Relaxed structures: Ca3Ni6Cu2Al

One point defect at a time was put into Ca3Ni6Cu2Al: Ca vacancy (16-fold site); Cu vacancy. The perfect cell has 36 atoms. Its lattice was held, and the atoms relaxed.

Ca3Ni6Cu2Al (C2/m), relaxed in r2SCAN:
{"group": "C2/m", "cell": {"a": 8.853, "b": 5.111, "c": 8.433, "beta": 110.48}, "sites": [["Al", "2d", 0, 0.5, 0.5], ["Ca", "2a", 0, 0, 0], ["Ca", "4i", 0.1375, 0, 0.4124], ["Cu", "4i", 0.1667, 0.5, 0.9997], ["Ni", "4i", 0.0847, 0.5, 0.248], ["Ni", "8j", 0.1681, 0.2472, 0.7519]]}

Ca3Ni6Cu2Al (C2/m), relaxed in PBEsol:
{"group": "C2/m", "cell": {"a": 8.785, "b": 5.072, "c": 8.402, "beta": 110.4}, "sites": [["Al", "2d", 0, 0.5, 0.5], ["Ca", "2a", 0, 0, 0], ["Ca", "4i", 0.1373, 0, 0.4119], ["Cu", "4i", 0.1666, 0.5, 0.9996], ["Ni", "4i", 0.0849, 0.5, 0.2483], ["Ni", "8j", 0.1681, 0.247, 0.7516]]}

A neutral Ca vacancy (16-fold site) in Ca3Ni6Cu2Al (C2/m), 36-atom cell, relaxed in r2SCAN:
35
Lattice="2.5555 -1.4754 -7.8996 0 -8.8525 0 -7.6665 4.4263 0" pbc="T T T"
Cu -2.556 1.475 -7.888
Ca -5.094 2.941 -7.445
Ni -3.816 -3.663 -5.952
Ni -1.276 -3.686 -5.966
Ni 1.265 -3.716 -5.952
Ni -5.112 -1.479 -5.966
Ni 1.257 -8.113 -5.931
Ni -2.525 -5.885 -5.948
Ni -0.012 -1.459 -5.931
Ni -3.833 0.703 -5.948
Ni -1.256 0.725 -5.946
Ca 0.002 -5.907 -4.645
Ca -2.55 -1.474 -4.645
Al -5.122 -2.987 -3.971
Al 0.026 -2.923 -3.971
Al -2.571 1.485 -3.983
Ca -2.665 -4.489 -3.356
Ca -5.111 0.126 -3.356
Ca 0.087 -0.05 -3.189
Ni -1.278 -6.632 -1.993
Ni -0.01 -4.436 -1.993
Ni -6.384 -2.181 -1.986
Ni -3.83 -2.199 -1.993
Ni -1.303 -2.233 -1.986
Ni -2.562 -0.004 -1.993
Ni -5.096 -4.424 -1.906
Ni -6.383 2.199 -1.906
Ni -3.83 2.211 -1.919
Cu -0.016 -5.932 -0.029
Ca -2.564 -4.425 -0.032
Cu -5.127 -2.934 -0.005
Cu -0.023 -2.946 -0.005
Cu -2.537 -1.446 -0.029
Ca -5.117 0.007 -0.032
Cu -2.518 1.454 -0.004

A neutral Ca vacancy (16-fold site) in Ca3Ni6Cu2Al (C2/m), 36-atom cell, relaxed in PBEsol:
35
Lattice="2.5361 -1.4642 -7.8757 0 -8.7852 0 -7.6082 4.3926 0" pbc="T T T"
Cu -2.535 1.464 -7.858
Ca -5.057 2.92 -7.482
Ni 1.251 -8.06 -5.914
Ni -2.519 -5.835 -5.925
Ni -1.267 -3.658 -5.94
Ni 1.266 -3.681 -5.93
Ni -3.788 -3.649 -5.93
Ni -5.074 -1.466 -5.94
Ni -0.003 -1.446 -5.914
Ni -3.815 0.706 -5.925
Ni -1.249 0.721 -5.921
Ca 0.001 -5.862 -4.637
Ca -2.531 -1.463 -4.637
Al -5.082 -2.978 -3.957
Al 0.038 -2.896 -3.957
Al -2.565 1.481 -3.967
Ca -2.63 -4.446 -3.331
Ca -5.073 0.108 -3.331
Ca 0.076 -0.044 -3.191
Ni -1.264 -6.582 -1.986
Ni -0.009 -4.404 -1.988
Ni -6.34 -2.169 -1.981
Ni -3.799 -2.183 -1.988
Ni -1.291 -2.21 -1.981
Ni -2.541 -0.007 -1.986
Ni -5.061 -4.396 -1.904
Ni -6.332 2.189 -1.904
Ni -3.807 2.198 -1.918
Cu -0.012 -5.88 -0.023
Ca -2.545 -4.392 -0.027
Cu -5.081 -2.91 -0.006
Cu -0.021 -2.93 -0.006
Cu -2.523 -1.442 -0.023
Ca -5.077 0.007 -0.027
Cu -2.507 1.448 -0.005

A neutral Cu vacancy in Ca3Ni6Cu2Al (C2/m), 36-atom cell, relaxed in r2SCAN:
35
Lattice="2.5555 -1.4754 -7.8996 0 -8.8525 0 -7.6665 4.4263 0" pbc="T T T"
Cu 2.451 -4.484 -7.896
Cu -2.558 -4.307 -7.896
Cu 0.108 -0.062 -7.896
Ni 1.276 -8.121 -5.931
Ni -2.557 -5.898 -5.94
Ni -3.83 -3.687 -5.935
Ni -1.278 -3.688 -5.941
Ni 1.278 -3.692 -5.935
Ni -5.112 -1.475 -5.941
Ni 0.005 -1.471 -5.931
Ni -3.838 0.737 -5.94
Ni -1.274 0.736 -5.943
Ca 0.005 -5.9 -4.652
Ca -2.554 -1.481 -4.652
Ca -5.114 2.953 -4.644
Al -2.555 1.475 -3.951
Al -5.112 -2.955 -3.925
Al 0.003 -2.948 -3.925
Ca -2.551 -4.431 -3.275
Ca -5.105 -0.002 -3.275
Ca -0.009 0.005 -3.267
Ni -1.264 -6.631 -1.964
Ni -5.111 -4.46 -1.955
Ni -0.001 -4.448 -1.957
Ni -6.408 -2.196 -1.957
Ni -3.815 -2.201 -1.957
Ni -1.302 -2.205 -1.957
Ni -2.556 -0.016 -1.964
Ni -6.359 2.23 -1.955
Ni -3.855 2.226 -1.964
Cu -0.008 -5.908 0
Ca -2.72 -4.518 -0.011
Cu -2.554 -1.465 0
Ca -5.114 0.188 -0.011
Ca -7.5 4.33 -0.005

A neutral Cu vacancy in Ca3Ni6Cu2Al (C2/m), 36-atom cell, relaxed in PBEsol:
35
Lattice="2.5361 -1.4642 -7.8757 0 -8.7852 0 -7.6082 4.3926 0" pbc="T T T"
Cu 2.527 -7.328 -7.873
Cu 2.429 -4.452 -7.873
Cu -2.538 -4.271 -7.873
Cu 0.001 -2.917 -7.873
Ni 1.264 -8.061 -5.908
Ni -2.538 -5.852 -5.93
Ni -3.799 -3.662 -5.912
Ni -1.271 -3.661 -5.917
Ni 1.271 -3.664 -5.912
Ni -5.073 -1.461 -5.917
Ni 0.005 -1.457 -5.908
Ni -3.809 0.731 -5.93
Ni -1.264 0.73 -5.935
Ca 0.004 -5.856 -4.644
Ca -2.535 -1.468 -4.644
Ca -5.074 2.929 -4.631
Al -5.073 -2.933 -3.912
Al 0.003 -2.925 -3.912
Al -2.535 1.464 -3.944
Ca -2.532 -4.397 -3.26
Ca -5.067 -0.001 -3.26
Ca -0.007 0.004 -3.252
Ni -1.253 -6.58 -1.965
Ni -0.002 -4.416 -1.955
Ni -6.36 -2.179 -1.955
Ni -3.784 -2.183 -1.955
Ni -1.293 -2.187 -1.955
Ni -2.536 -0.017 -1.965
Ni -3.826 2.209 -1.954
Ni -5.071 -4.427 -1.942
Ni -6.31 2.213 -1.942
Ca -2.695 -4.481 -0.011
Ca -5.075 0.182 -0.011
Cu -2.426 1.401 0
Ca -7.447 4.299 -0.003
